Relaxed structures: NbMoCN

In NbMoCN, one C atom in 9 was replaced by B, O or P. All runs used one cell of 36 atoms, in which the atoms and the lattice relaxed.

B substituting for C in NbMoCN (P3m1), 1 in 9, relaxed in PBEsol (Quantum ESPRESSO):
{"group": "R3m", "cell": {"a": 8.729, "c": 17.256}, "sites": [["B", "3a", 0, 0, 0.0805], ["C", "3a", 0, 0, 0.4139], ["C", "3a", 0, 0, 0.7469], ["C", "18c", 0.0001, 0.3337, 0.7471], ["Mo", "9b", 0.2206, 0.4413, 0.6667], ["Mo", "9b", 0.2214, 0.1107, 0.3349], ["Mo", "9b", 0.2217, 0.1108, 0.6676], ["N", "9b", 0.1104, 0.2208, 0.9186], ["N", "9b", 0.1105, 0.5552, 0.9179], ["N", "9b", 0.1105, 0.2211, 0.5841], ["Nb", "9b", 0.2205, 0.441, 0.8352], ["Nb", "9b", 0.2217, 0.1108, 0.8335], ["Nb", "9b", 0.2221, 0.4443, 0.1669]]}

O substituting for C in NbMoCN (P3m1), 1 in 9, relaxed in PBEsol (Quantum ESPRESSO):
{"group": "R3m", "cell": {"a": 8.696, "c": 17.239}, "sites": [["C", "3a", 0, 0, 0.4142], ["C", "3a", 0, 0, 0.7473], ["C", "18c", 0.0017, 0.3346, 0.7475], ["Mo", "9b", 0.2179, 0.4357, 0.6662], ["Mo", "9b", 0.2215, 0.4431, 0.3345], ["Mo", "9b", 0.2219, 0.4438, 0.0008], ["N", "9b", 0.1084, 0.5542, 0.5837], ["N", "9b", 0.1085, 0.5543, 0.2525], ["N", "9b", 0.1106, 0.5553, 0.9183], ["Nb", "9b", 0.2214, 0.4428, 0.8342], ["Nb", "9b", 0.2216, 0.4431, 0.167], ["Nb", "9b", 0.2218, 0.1109, 0.8333], ["O", "3a", 0, 0, 0.0822]]}

P substituting for C in NbMoCN (P3m1), 1 in 9, relaxed in PBEsol (Quantum ESPRESSO):
{"group": "R3m", "cell": {"a": 8.771, "c": 17.369}, "sites": [["C", "3a", 0, 0, 0.4143], ["C", "3a", 0, 0, 0.7475], ["C", "18c", 0.0013, 0.3336, 0.4139], ["Mo", "9b", 0.2126, 0.4252, 0.6647], ["Mo", "9b", 0.2207, 0.1103, 0.3355], ["Mo", "9b", 0.2217, 0.1109, 0.6676], ["N", "9b", 0.1091, 0.5545, 0.9184], ["N", "9b", 0.1093, 0.2185, 0.5824], ["N", "9b", 0.1106, 0.2211, 0.9188], ["Nb", "9b", 0.2175, 0.435, 0.8382], ["Nb", "9b", 0.2206, 0.1103, 0.8333], ["Nb", "9b", 0.2216, 0.4432, 0.1665], ["P", "3a", 0, 0, 0.0794]]}
